Crystal record: Nb3CoSb (P21/m)

This crystal was built from Zr3CoBi (P21/m) by replacing Zr by Nb, then replacing Bi by Sb.

Structure relaxed by r2SCAN in our DFT code. Relaxed separately: the hybrid HSE06 (our DFT code) and PBEsol (our DFT code).

Computing times, on virtual CPUs of a shared AMD EPYC server
Method | k-points | One run
r2SCAN (our DFT code) | 5×8×5 | 1.7 min on 1 CPU
PBEsol (our DFT code) | 5×8×5 | 71 s on 1 CPU
mBEEF (VASP) | 5×8×5 | not given
r2SCAN+rVV10 (our DFT code) | 5×8×5 | 64 s on 1 CPU
HSE06 (our DFT code) | 5×8×5 | 66 s on 8 CPUs
PBEsol+DMFT (w2dynamics) | 10×6×6 | not given
One run is the wall time to compute the 10-atom cell from scratch, at fixed geometry with those k-points, plus any analysis of its bands, orbitals and charges, which differs between methods. DMFT's k-points and times are for primitive cells, which can have fewer atoms, and one run covers its bands and all the iterations of its loop.

The properties listed below are for a state with no moment on Co. HSE06 tends to make a metal's bands too wide and its moments too large, so a GGA is often nearer to measurement. The density of states is a broadened average over interpolated bands, and can be 20% or more from the value at the Fermi level itself. The k-mesh alone can make changes of about 3% in the density of states, so its trend here is hardly resolved.

Property | Method and value
Formation energy (eV/atom) | r2SCAN gives −0.139, HSE06 gives −0.088, PBEsol gives −0.165
Volume per atom (Å³) | r2SCAN gives 17.82, HSE06 gives 17.51, PBEsol gives 17.37
Bulk modulus (GPa) | r2SCAN gives 156, PBEsol gives 164
Density of states within 0.4 eV of E_F (states/eV per atom) | r2SCAN gives 0.73, HSE06 gives 0.47, PBEsol gives 0.82
Shear modulus (GPa) | r2SCAN gives 65, PBEsol gives 63
Debye temperature from elasticity (K) | r2SCAN gives 352, PBEsol gives 344

It has no band gap in r2SCAN, and the states at the Fermi level are mainly Nb d and Co d. It has none in HSE06 either. Dynamical mean-field theory (PBEsol+DMFT in w2dynamics; U = 7.3 eV and J = 0.88 eV on Co d; U = 3 eV and J = 0.48 eV on Nb d; a static U of 2 eV on Sb p) describes the paramagnet at 600 K. Such results depend on U and J, and some true Mott insulators stay metals. The paramagnet is a Fermi liquid. It has a mass enhancement of 1.2 and no large unscreened d moment.

At 0 K, PBEsol finds no imaginary vibration at the zone centre.

The crystal is monoclinic (P21/m). Its primitive cell in POSCAR format:
Nb3CoSb
1.0
7.1395 0 0.1423
0 3.6666 0
-3.103 0 6.7438
Co Nb Sb
2 6 2
Direct
0.089 0.75 0.5949
0.911 0.25 0.4051
0.0166 0.75 0.2043
0.9834 0.25 0.7957
0.3288 0.75 0.9289
0.6712 0.25 0.0711
0.69 0.75 0.4168
0.31 0.25 0.5832
0.6627 0.75 0.7837
0.3373 0.25 0.2163